Relaxed structures: LiRhF6

In LiRhF6, one Rh atom in 4 was replaced by Fe or Ir. All runs used one cell of 32 atoms, in which the atoms and the lattice relaxed.

LiRhF6 (R-3), spin-polarized, relaxed in r2SCAN (VASP):
{"group": "R-3", "cell": {"a": 4.894, "c": 13.471}, "sites": [["F", "18f", 0.0122, 0.6459, 0.7474], ["Li", "3b", 0, 0, 0.5], ["Rh", "3a", 0, 0, 0]]}

LiRhF6 (R-3), spin-polarized, relaxed in PBEsol (VASP):
{"group": "R-3", "cell": {"a": 5.016, "c": 13.44}, "sites": [["F", "18f", 0.0143, 0.635, 0.747], ["Li", "3b", 0, 0, 0.5], ["Rh", "3a", 0, 0, 0]]}

Fe substituting for Rh in LiRhF6 (R-3), 1 in 4, spin-polarized, relaxed in r2SCAN (VASP):
{"group": "R-3", "cell": {"a": 9.761, "c": 13.397}, "sites": [["F", "18f", 0.0052, 0.8219, 0.2533], ["F", "18f", 0.0084, 0.3217, 0.2493], ["F", "18f", 0.0118, 0.1718, 0.4135], ["F", "18f", 0.0121, 0.8591, 0.924], ["Fe", "3a", 0, 0, 0], ["Li", "3b", 0, 0, 0.5], ["Li", "9d", 0, 0.5, 0.5], ["Rh", "9e", 0, 0.5, 0]]}

Fe substituting for Rh in LiRhF6 (R-3), 1 in 4, spin-polarized, relaxed in PBEsol (VASP) (doubtful):
{"group": "R-3", "cell": {"a": 9.993, "c": 13.37}, "sites": [["F", "18f", 0.005, 0.8161, 0.254], ["F", "18f", 0.0095, 0.3183, 0.2502], ["F", "18f", 0.0174, 0.8652, 0.9238], ["F", "18f", 0.0202, 0.1733, 0.4132], ["Fe", "3a", 0, 0, 0], ["Li", "3b", 0, 0, 0.5], ["Li", "9d", 0, 0.5, 0.5], ["Rh", "9e", 0, 0.5, 0]]}

Ir substituting for Rh in LiRhF6 (R-3), 1 in 4, spin-polarized, relaxed in r2SCAN (VASP):
{"group": "R-3", "cell": {"a": 9.829, "c": 13.495}, "sites": [["F", "18f", 0.0039, 0.3223, 0.2539], ["F", "18f", 0.0056, 0.8211, 0.2509], ["F", "18f", 0.0068, 0.8476, 0.9189], ["F", "18f", 0.0208, 0.1736, 0.4146], ["Ir", "3a", 0, 0, 0], ["Li", "3b", 0, 0, 0.5], ["Li", "9d", 0, 0.5, 0.5], ["Rh", "9e", 0, 0.5, 0]]}

Ir substituting for Rh in LiRhF6 (R-3), 1 in 4, spin-polarized, relaxed in PBEsol (VASP) (doubtful):
{"group": "R-3", "cell": {"a": 10.055, "c": 13.456}, "sites": [["F", "18f", 0.0057, 0.316, 0.2538], ["F", "18f", 0.0073, 0.8166, 0.2524], ["F", "18f", 0.014, 0.854, 0.9188], ["F", "18f", 0.0245, 0.1738, 0.4138], ["Ir", "3a", 0, 0, 0], ["Li", "3b", 0, 0, 0.5], ["Li", "9d", 0, 0.5, 0.5], ["Rh", "9e", 0, 0.5, 0]]}
